Relaxed structures: ZrTiSi2

The amount of Hf in ZrTiSi2 was varied, by putting it in place of one Zr atom in cells of 32 and 16 atoms. In each cell the atoms and the lattice relaxed.

Hf substituting for Zr in ZrTiSi2 (Pmn21), 12.5% Hf, relaxed in PBE (VASP):
32
Lattice="0 6.7665 5.1821 0 -6.764 5.1788 7.448 0.0013 5.1805" pbc="T T T"
Hf 0 0.51 1.936
Si 0 -2.087 3.323
Si 0 -5.264 4.45
Si 0 1.501 4.44
Zr 1.861 -0.508 4.522
Zr 5.589 -0.51 4.527
Si 3.726 1.504 4.45
Ti 0 -2.878 5.835
Ti 3.724 -2.879 5.837
Ti 0 3.886 5.834
Ti 3.724 3.886 5.839
Si 1.857 -4.676 5.917
Si 1.862 2.091 5.911
Si 5.591 2.089 5.919
Si 1.863 -1.5 7.038
Si 5.59 -1.497 7.038
Si 1.858 5.269 7.039
Zr 0 0.514 7.114
Zr 3.726 0.513 7.117
Ti 1.86 -3.886 8.422
Ti 5.588 -3.882 8.426
Ti 1.86 2.883 8.427
Ti 5.588 2.879 8.423
Si 0 -2.089 8.501
Si 3.724 -2.089 8.504
Si 3.724 4.677 8.505
Si 3.722 1.505 9.631
Zr 1.859 -0.509 9.708
Zr 5.587 -0.507 9.702
Si 5.586 2.093 11.092
Si 5.585 -1.498 12.218
Zr 3.722 0.515 12.297

Hf substituting for Zr in ZrTiSi2 (Pmn21), 25% Hf, relaxed in PBE (VASP):
16
Lattice="-3.7257 -0.0025 -5.174 3.7257 -0.0025 -5.174 0 -6.7537 -0.0033" pbc="T T T"
Ti 0 -2.879 -9.693
Hf 0 -6.247 -8.418
Ti -1.859 -3.885 -7.11
Ti 1.859 -3.885 -7.11
Si 0 -2.087 -7.03
Si 0 -5.261 -5.913
Zr -1.865 -0.511 -5.83
Zr 1.865 -0.511 -5.83
Ti 0 -2.878 -4.52
Si -1.867 -4.672 -4.443
Si 1.867 -4.672 -4.443
Si -1.867 -1.497 -3.319
Si 1.867 -1.497 -3.319
Zr 0 -6.244 -3.245
Si 0 -2.09 -1.858
Si 0 -5.254 -0.73
